Pb2ZnS3 (C2/m)

Pb2ZnS3 was modelled from Pb2HgS3 (C2/c) by replacing Hg by Zn.

How was it computed?
Structure relaxed by HSE06 in our DFT code. Relaxed separately: r2SCAN (our DFT code) and the machine-learned potential SevenNet-l3i5.

Computing times, on virtual CPUs of a shared AMD EPYC server
Method | k-points | One run
HSE06 (our DFT code) | 5×5×7 | 74 s on 2 CPUs
HSE06 (VASP) | 3×3×4 | not given
r2SCAN (our DFT code) | 5×5×7 | 43 s on 1 CPU
SCAN+rVV10 (VASP) | 5×5×7 | not given
r2SCANh (our DFT code) | 3×3×4 | 47 s on 1 CPU
SevenNet-l3i5 | n/a | under 1 s on 1 CPU
One run is the wall time to compute the 6-atom cell from scratch, at fixed geometry with those k-points, plus any analysis of its bands, orbitals and charges, which differs between methods. Semilocal runs correct the energies, forces and stresses of HSE06 (VASP) for a coarse k-mesh, and a single run's time leaves them out.

A machine-learned potential finds that this structure, once disturbed, distorts and gains at least 46 meV per atom. Spin-orbit coupling is left out of the properties listed below, though the crystal holds Pb. The formation energy's elemental references include the S8 molecule.

Where are the atoms?
data_Pb2ZnS3
_symmetry_space_group_name_H-M 'C2/m'
_symmetry_Int_Tables_number 12
_cell_length_a 12.461
_cell_length_b 5.862
_cell_length_c 4.08
_cell_angle_alpha 90
_cell_angle_beta 103.93
_cell_angle_gamma 90
loop_
_atom_site_label
_atom_site_fract_x
_atom_site_fract_y
_atom_site_fract_z
S1 0 0 0.5
S2 0.6427 0 0.2371
Zn1 0 0.5 0.5
Pb1 0.1656 0 0.1655

What does the calculation predict?
Property | Method and value
Band gap (eV) | HSE06 gives 1.17, r2SCAN gives 0.78
Formation energy (eV/atom) | HSE06 gives −0.544, r2SCAN gives −0.631, SevenNet-l3i5 gives −0.498
Volume per atom (Å³) | HSE06 gives 24.11, r2SCAN gives 23.99, SevenNet-l3i5 gives 24.62
Bulk modulus (GPa) | SevenNet-l3i5 gives 34
Harmonic-mean electron mass (m_e) | r2SCAN gives 0.265

In HSE06 the gap is indirect. PBEsol in our DFT code disagrees on the band gap, giving 0.17 eV. AM05 in the program VASP disagrees on the band gap, giving 0.37 eV.

What is known of its stability?
At 0 K, PBEsol in our DFT code finds it unstable, with imaginary vibration at the zone centre (down to 130i cm⁻¹).